Relaxed structures: GePb5C5Sn

Biaxial strain was applied to GePb5C5Sn in the (001) plane. Positive strain is tensile. Indices refer to the conventional cell of the ordered crystal (Cm). The atoms and the rest of the lattice relaxed, so that the only stress is the imposed one.

GePb5C5Sn (Cm), relaxed in PBE+D3 (CP2K):
{"group": "Cm", "cell": {"a": 6.733, "b": 11.641, "c": 6.694, "beta": 109.19}, "sites": [["C", "2a", 0.1672, 0, 0.5131], ["C", "4b", 0.1669, 0.3272, 0.4997], ["C", "4b", 0.1699, 0.1585, 0.9966], ["Ge", "2a", 0.1583, 0.5, 0.9924], ["Pb", "2a", 0.2993, 0.5, 0.4072], ["Pb", "4b", 0.2912, 0.1638, 0.3729], ["Pb", "4b", 0.307, 0.3129, 0.8672], ["Sn", "2a", 0.2553, 0, 0.8642]]}

GePb5C5Sn (Cm), +1% biaxial strain in the (001) plane, relaxed in PBEsol (VASP):
{"group": "Cm", "cell": {"a": 6.703, "b": 11.592, "c": 6.58, "beta": 109.52}, "sites": [["C", "2a", 0.1659, 0, 0.5111], ["C", "4b", 0.1674, 0.3272, 0.4993], ["C", "4b", 0.1695, 0.1587, 0.9962], ["Ge", "2a", 0.1574, 0.5, 0.989], ["Pb", "2a", 0.2989, 0.5, 0.4081], ["Pb", "4b", 0.292, 0.1637, 0.3743], ["Pb", "4b", 0.3081, 0.3122, 0.8689], ["Sn", "2a", 0.2536, 0, 0.8645]]}

GePb5C5Sn (Cm), +1% biaxial strain in the (001) plane, relaxed in PBE+D3 (CP2K):
{"group": "Cm", "cell": {"a": 6.801, "b": 11.758, "c": 6.681, "beta": 109.45}, "sites": [["C", "2a", 0.1665, 0, 0.5125], ["C", "4b", 0.1671, 0.3273, 0.4993], ["C", "4b", 0.1698, 0.1585, 0.9959], ["Ge", "2a", 0.1573, 0.5, 0.9902], ["Pb", "2a", 0.2993, 0.5, 0.4073], ["Pb", "4b", 0.2916, 0.1638, 0.3738], ["Pb", "4b", 0.3074, 0.3129, 0.8684], ["Sn", "2a", 0.2551, 0, 0.8651]]}

GePb5C5Sn (Cm), +2% biaxial strain in the (001) plane, relaxed in PBEsol (VASP):
{"group": "Cm", "cell": {"a": 6.77, "b": 11.707, "c": 6.561, "beta": 109.81}, "sites": [["C", "2a", 0.3348, 0.5, 0.4899], ["C", "4b", 0.3306, 0.3413, 0.0045], ["C", "4b", 0.3324, 0.1726, 0.5016], ["Ge", "2a", 0.3439, 0, 0.0136], ["Pb", "2a", 0.201, 0, 0.5914], ["Pb", "4b", 0.1914, 0.1878, 0.1298], ["Pb", "4b", 0.2074, 0.3363, 0.6243], ["Sn", "2a", 0.2469, 0.5, 0.1345]]}

GePb5C5Sn (Cm), +2% biaxial strain in the (001) plane, relaxed in PBE+D3 (CP2K):
{"group": "Cm", "cell": {"a": 6.868, "b": 11.874, "c": 6.668, "beta": 109.75}, "sites": [["C", "2a", 0.166, 0, 0.5117], ["C", "4b", 0.1674, 0.3273, 0.4985], ["C", "4b", 0.1697, 0.1584, 0.9952], ["Ge", "2a", 0.1563, 0.5, 0.9882], ["Pb", "2a", 0.2995, 0.5, 0.408], ["Pb", "4b", 0.292, 0.1638, 0.3749], ["Pb", "4b", 0.3077, 0.3128, 0.8695], ["Sn", "2a", 0.2547, 0, 0.8659]]}

GePb5C5Sn (Cm), +3% biaxial strain in the (001) plane, relaxed in PBEsol (VASP):
{"group": "Cm", "cell": {"a": 6.836, "b": 11.822, "c": 6.543, "beta": 110.11}, "sites": [["C", "2a", 0.1646, 0, 0.5095], ["C", "4b", 0.1678, 0.3275, 0.4977], ["C", "4b", 0.1694, 0.1586, 0.9948], ["Ge", "2a", 0.1548, 0.5, 0.9835], ["Pb", "2a", 0.299, 0.5, 0.4088], ["Pb", "4b", 0.2931, 0.1638, 0.3768], ["Pb", "4b", 0.3091, 0.3122, 0.8715], ["Sn", "2a", 0.2527, 0, 0.8666]]}

GePb5C5Sn (Cm), +3% biaxial strain in the (001) plane, relaxed in PBE+D3 (CP2K):
{"group": "Cm", "cell": {"a": 6.935, "b": 11.991, "c": 6.653, "beta": 110.0}, "sites": [["C", "2a", 0.3346, 0.5, 0.4888], ["C", "4b", 0.3303, 0.3417, 0.0054], ["C", "4b", 0.3324, 0.1726, 0.5021], ["Ge", "2a", 0.3448, 0, 0.0143], ["Pb", "2a", 0.2005, 0, 0.5918], ["Pb", "4b", 0.1919, 0.1872, 0.1293], ["Pb", "4b", 0.2076, 0.3361, 0.6242], ["Sn", "2a", 0.2456, 0.5, 0.1331]]}

GePb5C5Sn (Cm), +3% biaxial strain in the (001) plane, other dimensions held, relaxed in PBEsol (VASP):
{"group": "Cm", "cell": {"a": 6.836, "b": 11.822, "c": 6.619, "beta": 109.72}, "sites": [["C", "2a", 0.1652, 0, 0.5113], ["C", "4b", 0.1681, 0.3275, 0.4989], ["C", "4b", 0.1693, 0.1586, 0.9948], ["Ge", "2a", 0.1555, 0.5, 0.9866], ["Pb", "2a", 0.2996, 0.5, 0.4085], ["Pb", "4b", 0.2925, 0.1639, 0.3755], ["Pb", "4b", 0.3084, 0.3124, 0.8699], ["Sn", "2a", 0.253, 0, 0.8656]]}

GePb5C5Sn (Cm), +3% biaxial strain in the (001) plane, other dimensions held, relaxed in PBE+D3 (CP2K):
{"group": "Cm", "cell": {"a": 6.935, "b": 11.991, "c": 6.716, "beta": 109.73}, "sites": [["C", "2a", 0.3342, 0.5, 0.4876], ["C", "4b", 0.3304, 0.3416, 0.0054], ["C", "4b", 0.3321, 0.1725, 0.5013], ["Ge", "2a", 0.3442, 0, 0.0119], ["Pb", "2a", 0.2001, 0, 0.5918], ["Pb", "4b", 0.1925, 0.187, 0.1306], ["Pb", "4b", 0.208, 0.336, 0.6251], ["Sn", "2a", 0.2456, 0.5, 0.1338]]}
